Crystal record: W2GeSi3 (P21/m)

The starting structure is that of WSi2 (I4/mmm), with 1/4 of the Si replaced by Ge in one ordered arrangement.

How was it computed?
The geometry is from r2SCAN (our DFT code, 500 eV cutoff) under symmetry constraints. Single-point runs followed with the hybrid HSE06 (our DFT code). Values from PBEsol (our DFT code) and the machine-learned potential PET-OMAD-S follow a separate relaxation.

Computing times, on virtual CPUs of a shared AMD EPYC server
Method | k-points | One run
r2SCAN (our DFT code) | 7×7×4 | 60 s on 1 CPU
r2SCAN (VASP) | 7×7×4 | not given
PBEsol (our DFT code) | 7×7×4 | 54 s on 1 CPU
v2-sregTM (VASP) | 7×7×4 | not given
r2SCAN+SOC (our DFT code) | 7×7×4 | 98 s on 2 CPUs
HSE06 (our DFT code) | 7×7×4 | 49 s on 6 CPUs
HSE03+SOC (our DFT code) | 7×7×4 | 7.1 min on 16 CPUs
PET-OMAD-S | n/a | under 1 s on 1 CPU
One run is the wall time to compute the 12-atom cell from scratch, at fixed geometry with those k-points, plus any analysis of its bands, orbitals and charges, which differs between methods.

HSE06 tends to make a metal's bands too wide and its moments too large, so a GGA is often nearer to measurement. The density of states is a broadened average over interpolated bands, and can be 20% or more from the value at the Fermi level itself.

Where are the atoms?
{"space_group": "P21/m (No. 11)", "abc_angstrom": [4.563, 4.584, 7.93], "angles": [90, 90.28, 90], "sites": [["Si", "2e", 0.6174, 0.25, 0.2047], ["Si", "2e", 0.1262, 0.25, 0.0462], ["Si", "2e", 0.631, 0.25, 0.5389], ["Ge", "2e", 0.1253, 0.25, 0.7093], ["W", "2e", 0.1303, 0.25, 0.374], ["W", "2e", 0.3735, 0.75, 0.1217]]}

What does the calculation predict?
Formation energy (eV/atom): r2SCAN gives −0.182, PBEsol gives −0.327, PET-OMAD-S gives −0.326
Volume per atom (Å³): r2SCAN gives 13.82, PBEsol gives 13.74, PET-OMAD-S gives 13.76
Bulk modulus (GPa): PBEsol gives 221, PET-OMAD-S gives 208
Density of states within 0.4 eV of E_F (states/eV per atom): r2SCAN gives 0.13, HSE06 gives 0.08, PBEsol gives 0.16
Shear modulus (GPa): PBEsol gives 186, PET-OMAD-S gives 161
Debye temperature from elasticity (K): PBEsol gives 574, PET-OMAD-S gives 536

It has no band gap in r2SCAN, and the states at the Fermi level are mainly W d. It has none in HSE06 or HSE03+SOC either.

What is known of its stability?
At 0 K, PBEsol finds no imaginary vibration at the zone centre.